Relaxed structures: Ti3Pt

In Ti3Pt, one Ti atom in 24 was replaced by Mg or Hf. All runs used one cell of 32 atoms, in which the atoms and the lattice relaxed.

Mg substituting for Ti in Ti3Pt (Pm-3n), 1 in 24, relaxed in PBEsol (Quantum ESPRESSO):
{"group": "I-4m2", "cell": {"a": 9.931, "c": 10.06}, "sites": [["Mg", "2a", 0, 0, 0], ["Pt", "8i", 0, 0.25, 0.8723], ["Pt", "8i", 0, 0.2507, 0.3746], ["Ti", "2b", 0, 0, 0.5], ["Ti", "2c", 0, 0.5, 0.25], ["Ti", "2d", 0, 0.5, 0.75], ["Ti", "4e", 0, 0, 0.2593], ["Ti", "4f", 0, 0.5, 0.0012], ["Ti", "16j", 0.125, 0.2496, 0.6236], ["Ti", "16j", 0.1258, 0.2512, 0.1251]]}

Hf substituting for Ti in Ti3Pt (Pm-3n), 1 in 24, relaxed in PBEsol (Quantum ESPRESSO):
{"group": "I-4m2", "cell": {"a": 9.983, "c": 10.01}, "sites": [["Hf", "2a", 0, 0, 0], ["Pt", "8i", 0, 0.2509, 0.3758], ["Pt", "8i", 0, 0.2517, 0.874], ["Ti", "2b", 0, 0, 0.5], ["Ti", "2c", 0, 0.5, 0.25], ["Ti", "2d", 0, 0.5, 0.75], ["Ti", "4e", 0, 0, 0.2589], ["Ti", "4f", 0, 0.5, 0.5003], ["Ti", "16j", 0.1251, 0.2511, 0.6248], ["Ti", "16j", 0.1254, 0.2522, 0.1263]]}

Hf substituting for Ti in Ti3Pt (Pm-3n), 1 in 24, relaxed in SCAN (VASP):
{"group": "I-4m2", "cell": {"a": 9.993, "c": 10.01}, "sites": [["Hf", "2a", 0, 0, 0], ["Pt", "8i", 0, 0.2509, 0.3757], ["Pt", "8i", 0, 0.2514, 0.8744], ["Ti", "2b", 0, 0, 0.5], ["Ti", "2c", 0, 0.5, 0.25], ["Ti", "2d", 0, 0.5, 0.75], ["Ti", "4e", 0, 0, 0.2564], ["Ti", "4f", 0, 0.5, 0.5002], ["Ti", "16j", 0.1252, 0.2504, 0.625], ["Ti", "16j", 0.1255, 0.2523, 0.1263]]}
